Cubic LiZrRuSb from first principles

The starting structure is a calculated one from the Open Quantum Materials Database.

Method
We optimised the atoms and lattice with plane-wave r2SCAN in VASP, keeping the symmetry. We then ran the hybrid HSE06 (VASP) on the result.

Computing times, on virtual CPUs of a shared Intel Xeon server
Method | k-points | One run
r2SCAN (VASP) | 8×8×8 | not given
MS2 (GPAW) | 8×8×8 | 87 s on 2 CPUs
TASK (VASP) | 8×8×8 | not given
HSE06 (VASP) | 5×5×5 | not given
DD-r2SCANH (VASP) | 5×5×5 | not given
RPA@r2SCAN (VASP) | n/a | not given
PBEsol+DMFT (w2dynamics) | 16×16×16 | not given
One run is the wall time to compute the 4-atom cell from scratch, at fixed geometry with those k-points, plus any analysis of its bands, orbitals and charges, which differs between methods. One run of DD-r2SCANH (VASP) leaves out the run for its permittivity. The RPA's time for a cell covers about twenty starts of its program, on the primitive cell and several k-meshes, which count as one run. DMFT's k-points and times are for primitive cells, which can have fewer atoms, and one run covers its bands and all the iterations of its loop.

Spin-orbit coupling is left out of the gap, though the crystal holds Sb. A mobility here is the drift mobility that phonons alone allow, with no impurities, defects or alloy disorder; a Hall mobility can be 0.6 to 2 times that. It is from the Boltzmann equation at the r2SCAN geometry, with bands fitted to a separate HSE06 run and spin–orbit coupling added. The phonons and couplings are PBEsol's, as the program for them takes no meta-GGA. The phonons are adjusted to match the speeds of sound and zone-centre vibrations of r2SCAN (VASP), and PBEsol's permittivity is lowered by a rule tuned to measured ones. In tests with r2SCAN the mobility was 0.7 to 1.2 times the highest measured one for the purest crystals (Si, Ge, GaAs and InP). Across 33 crystals this ratio was typically 1.3, as it was with PBEsol, and between 0.8 and 5 in four cases out of five. A change of under about 10% can be numerical. For electrons, two kinds of valley lie so close in energy that HSE06's usual error could change the mobility greatly.

Properties
Property | r2SCAN | HSE06
Band gap (eV) | 1.48 | 1.93
Formation energy (eV/atom) | −0.716 | n/a
Volume per atom (Å³) | 16.54 | n/a
Electron mobility at 300 K (mean over directions), in cm²/(V s) | 59.5 | n/a

In r2SCAN the gap is indirect; the valence edge is mainly Ru d; the conduction edge is mainly Zr d. The machine-learned potential SevenNet-0+D3(BJ) disagrees on the formation energy, giving −0.532 eV/atom. Dynamical mean-field theory (PBEsol+DMFT in w2dynamics; U = 4.7 eV and J = 0.62 eV on Ru d; a static U of 2 eV on Sb p) describes the paramagnet at 600 K. Such results depend on U and J, and a gap is typically 0.6 eV off. The paramagnet is an insulator, whose states are 40% Ru d just below the gap and 24% just above. It has a gap of about 1.3 eV and no large unscreened d moment.

Stability
At 0 K, r2SCAN finds no imaginary vibration at the zone centre, though the machine-learned potential SevenNet-0+D3(BJ) finds it unstable against strain. The RPA's numerical error is about 5 meV per atom in a crystal with a clear gap and 15 in one without, or at times three times that, so it doesn't resolve smaller differences. In RPA@r2SCAN (VASP), at the r2SCAN geometry, this crystal's formation energy from the elements is −0.688 eV/atom.

Structure
The crystal is cubic (F-43m). Its primitive cell in fractional coordinates:
a, b, c = 4.54, 4.54, 4.54 Å; α, β, γ = 60°, 60°, 60°
Li 0 0 0
Zr 0.75 0.75 0.75
Ru 0.5 0.5 0.5
Sb 0.25 0.25 0.25